Monoclinic Mg4La4N4S3O from first principles

Mg4La4N4S3O was derived from MgLaNO (Pmc21) by replacing 75% of the O by S in an ordered pattern.

The geometry is from r2SCAN (VASP, 520 eV cutoff) under symmetry constraints. Single-point runs followed with the hybrid HSE06 (VASP). Values from PBEsol (VASP) follow a separate relaxation.

Computing times, on virtual CPUs of a shared Intel Xeon server
Method | k-points | One run
r2SCAN (VASP) | 4×4×4 | 2.5 min on 12 CPUs
PBEsol (VASP) | 4×4×4 | 3.5 min on 4 CPUs
HSE06 (VASP) | 3×3×3 | 11 min on 16 CPUs
One run is the wall time to compute the 16-atom cell from scratch, at fixed geometry with those k-points, plus any analysis of its bands, orbitals and charges, which differs between methods.

The cell's proportions changed by 28% as it relaxed. The formation energy's elemental references include the S8 molecule.

The crystal is monoclinic (Cm). Its primitive cell in POSCAR format:
Mg4La4N4S3O
1.0
-3.7801 -0.0899 -6.5322
3.7801 -0.0899 -6.5322
3.7801 -6.2016 -0.1043
N S O Mg La
4 3 1 4 4
Direct
0.7353 0.839 0.8902
0.2292 0.345 0.8902
0.0825 0.9791 0.1149
0.5939 0.4676 0.1149
0.1196 0.0554 0.5643
0.6264 0.5728 0.5536
0.3166 0.3727 0.4438
0.771 0.8772 0.3938
0.3787 0.1062 0.7725
0.8712 0.6489 0.7223
0.3622 0.6313 0.2308
0.8492 0.0884 0.2608
0.8504 0.0803 0.7876
0.368 0.5628 0.7876
0.3365 0.0932 0.2363
0.8295 0.6003 0.2363

Property | r2SCAN | HSE06 | PBEsol
Band gap (eV) | 0.59 | 1.14 | 0.20
Formation energy (eV/atom) | −1.614 | n/a | −1.427
Volume per atom (Å³) | 19.14 | n/a | 18.64
Harmonic-mean electron mass (m_e) | 0.452 | n/a | n/a

In r2SCAN the gap is indirect; the valence edge is mainly N p.

At 0 K, the machine-learned potential MACE-MPA-0 finds no imaginary vibration at the zone centre.